Relaxed structures: Ba2BiTaO6

In Ba2BiTaO6, one Bi atom in 4 was replaced by Si, Sn or Hf. All runs used one cell of 40 atoms, in which the atoms and the lattice relaxed.

Si substituting for Bi in Ba2BiTaO6 (R-3), 1 in 4, spin-polarized, relaxed in PBE (VASP):
{"group": "R3", "cell": {"a": 12.238, "c": 15.022}, "sites": [["Ba", "3a", 0, 0, 0.2265], ["Ba", "3a", 0, 0, 0.736], ["Ba", "9b", 0.0055, 0.4986, 0.7411], ["Ba", "9b", 0.1616, 0.335, 0.5789], ["Bi", "9b", 0.1652, 0.8288, 0.3314], ["O", "9b", 0.002, 0.779, 0.7618], ["O", "9b", 0.0127, 0.2683, 0.7578], ["O", "9b", 0.0518, 0.8972, 0.4237], ["O", "9b", 0.0528, 0.1462, 0.913], ["O", "9b", 0.0596, 0.6965, 0.9229], ["O", "9b", 0.1019, 0.4073, 0.9166], ["O", "9b", 0.1525, 0.0558, 0.5775], ["O", "9b", 0.1888, 0.1249, 0.1022], ["Si", "3a", 0, 0, 0.9526], ["Ta", "3a", 0, 0, 0.4943], ["Ta", "9b", 0.0044, 0.5071, 0.4988]]}

Sn substituting for Bi in Ba2BiTaO6 (R-3), 1 in 4, relaxed in PBE (VASP):
{"group": "R-3", "cell": {"a": 12.239, "c": 14.844}, "sites": [["Ba", "6c", 0, 0, 0.2523], ["Ba", "18f", 0.0063, 0.5036, 0.7495], ["Bi", "9e", 0, 0.5, 0], ["O", "18f", 0.0062, 0.7286, 0.7647], ["O", "18f", 0.0221, 0.2364, 0.7485], ["O", "18f", 0.0425, 0.1509, 0.4217], ["O", "18f", 0.0769, 0.8986, 0.9129], ["Sn", "3a", 0, 0, 0], ["Ta", "3b", 0, 0, 0.5], ["Ta", "9d", 0, 0.5, 0.5]]}

Hf substituting for Bi in Ba2BiTaO6 (R-3), 1 in 4, spin-polarized, relaxed in PBE (VASP):
40
Lattice="-6.0832 3.5128 4.9215 0.0053 7.0306 -4.9185 -6.0865 -3.5209 -4.9199" pbc="T T T"
O -7.257 0.975 -6.101
Ba -6.088 3.513 -6.112
O -3.323 3.783 -6.089
O -7.7 5.772 -6.083
Hf -6.091 -3.512 -4.913
Bi -3.044 1.758 -4.919
O -4.587 -2.581 -3.692
Ba -6.091 -0.082 -3.695
O -12.099 5.249 -3.686
Ba -9.184 5.318 -3.681
Ba -2.971 5.306 -3.692
O -1.556 7.86 -3.687
O -4.914 2.354 -3.613
O -7.672 3.075 -3.618
O -5.667 5.1 -3.627
O -8.84 -0.047 -3.437
O -1.616 2.897 -3.449
O -7.774 7.679 -3.428
Ta -3.038 -1.755 -2.458
Ta -6.085 3.515 -2.461
Ta 0 3.518 -2.464
O -4.396 -0.653 -1.5
O -10.555 4.13 -1.475
O -3.316 7.061 -1.505
O -6.503 1.935 -1.289
O -4.499 3.959 -1.3
O -7.258 4.677 -1.306
O -10.6 -0.844 -1.249
Ba -9.199 1.725 -1.228
Ba -2.983 1.719 -1.227
O -0.069 1.775 -1.241
Ba -6.074 7.103 -1.226
O -7.589 9.6 -1.243
Bi -6.087 -0.001 -0.001
Bi -3.041 5.275 0
O -8.859 3.234 1.149
O -4.462 1.249 1.152
Ba -6.087 3.516 1.185
O -4.916 6.05 1.175
Ta -3.053 1.764 2.466
